Computed properties of Y2AlInN4 (Pmm2)

Y2AlInN4 was built from Sc3InN4 (Pmmm; itself made from ScN by substitution) by replacing Sc by Y, then replacing 33.3% of the Y by Al in an ordered pattern.

PBEsol: plane-wave DFT (VASP), gave the structure
HSE06@PBE: hybrid DFT (GPAW), at the PBEsol geometry
PET-OMAD-S: machine-learned potential, relaxed for itself

A machine-learned potential finds that this structure, once disturbed, distorts and gains at least 25 meV per atom.

data_Y2AlInN4
_symmetry_space_group_name_H-M 'Pmm2'
_symmetry_Int_Tables_number 25
_cell_length_a 3.263
_cell_length_b 4.755
_cell_length_c 6.435
_cell_angle_alpha 90
_cell_angle_beta 90
_cell_angle_gamma 90
loop_
_atom_site_label
_atom_site_fract_x
_atom_site_fract_y
_atom_site_fract_z
N1 0 0.5 0.7554
N2 0.5 0 0.017
N3 0 0.5 0.2631
N4 0.5 0 0.4623
Al1 0 0 0.2466
Y1 0 0 0.7371
Y2 0.5 0.5 0.0184
In1 0.5 0.5 0.5001

Y has 6 N at 2.27 to 2.43 Å; Al has 6 N at 2.14 to 2.38 Å; In has 6 N at 2.23 to 2.39 Å.

At 0 K, PBEsol finds it unstable, with imaginary vibration at the zone centre (down to 256i cm⁻¹).

Property | Method and value
Band gap (eV) | PBEsol gives 1.30, HSE06@PBE gives 2.50
Formation energy (eV/atom) | PBEsol gives −1.104, PET-OMAD-S gives −1.098
Volume per atom (Å³) | PBEsol gives 12.48, PET-OMAD-S gives 12.45
Harmonic-mean electron mass (m_e) | PBEsol gives 0.459
Mean electronic permittivity | PBEsol gives 8.44

In PBEsol the gap is indirect; the valence edge is mainly N p; the conduction edge is mainly Y d.

Computing times, on virtual CPUs of a shared server
Method | k-points | One run
PBEsol (VASP) | 7×5×4 | not given
r2SCAN (VASP) | 7×5×4 | not given
HSE06@PBE (GPAW) | 4×3×2 | 98 s on 2 CPUs
PET-OMAD-S | n/a | under 1 s on 1 CPU
One run is the wall time to compute the 8-atom cell from scratch, at fixed geometry with those k-points, plus any analysis of its bands, orbitals and charges, which differs between methods.